Computed properties of Mg2Gd3In (Cmmm)

This crystal was modelled from Mg2La3In (Cmmm) by replacing La by Gd.

How was it computed?
VASP relaxed the cell in PBEsol, with PBE PAW potentials (Mg, In_d, Gd), a 500 eV cutoff, Gaussian smearing of 0.1 eV. A copy was also relaxed with the machine-learned potential MACE-MPA-0.

Computing times, on virtual CPUs of a shared Intel Xeon server
Method | k-points | One run
PBEsol (VASP) | 7×7×9 | 16 min on 16 CPUs
MACE-MPA-0 | n/a | under 1 s on 1 CPU
One run is the wall time to compute the 6-atom cell from scratch, at fixed geometry with those k-points, plus any analysis of its bands, orbitals and charges, which differs between methods.

PBEsol: Without U the 4f levels lie too near the Fermi level. The density of states is a broadened average over interpolated bands, and can be 20% or more from the value at the Fermi level itself. The spins were started parallel, and another order may lie lower.

Where are the atoms?
The crystal is orthorhombic (Cmmm). Its primitive cell in JSON:
{"lattice_angstrom": [[2.6458, -7.9557, 0.0], [2.6458, 7.9557, 0.0], [0.0, 0.0, 3.8]], "species": ["Mg", "Mg", "In", "Gd", "Gd", "Gd"], "fractional": [[0.8298, 0.1702, 0.5], [0.1702, 0.8298, 0.5], [0.5, 0.5, 0.5], [0.0, 0.0, 0.0], [0.664, 0.336, 0.0], [0.336, 0.664, 0.0]]}

What is known of its stability?
At 0 K, MACE-MPA-0 finds no imaginary vibration in a supercell of 12 atoms.

What does the calculation predict?
Formation energy (eV/atom): PBEsol gives −0.264, MACE-MPA-0 gives −0.249
Spin moment per atom (μB): PBEsol gives 3.74
Volume per atom (Å³): PBEsol gives 26.66, MACE-MPA-0 gives 27.69
Bulk modulus (GPa): MACE-MPA-0 gives 45
Density of states at E_F (states/eV per atom): PBEsol gives 0.98

It has no band gap in PBEsol, and the states at the Fermi level are mainly Gd f and Gd d.